Relaxed structures: ZrN

In ZrN, every Zr atom was replaced by Ti or Sn. Each began in the structure of ZrN, and the atoms and the lattice relaxed within its symmetry.

SnN (Fm-3m), unstable to distortion according to a learned potential, relaxed in PBEsol:
{"group": "Fm-3m", "cell": {"a": 4.836}, "sites": [["N", "4b", 0, 0, 0.5], ["Sn", "4a", 0, 0, 0]]}
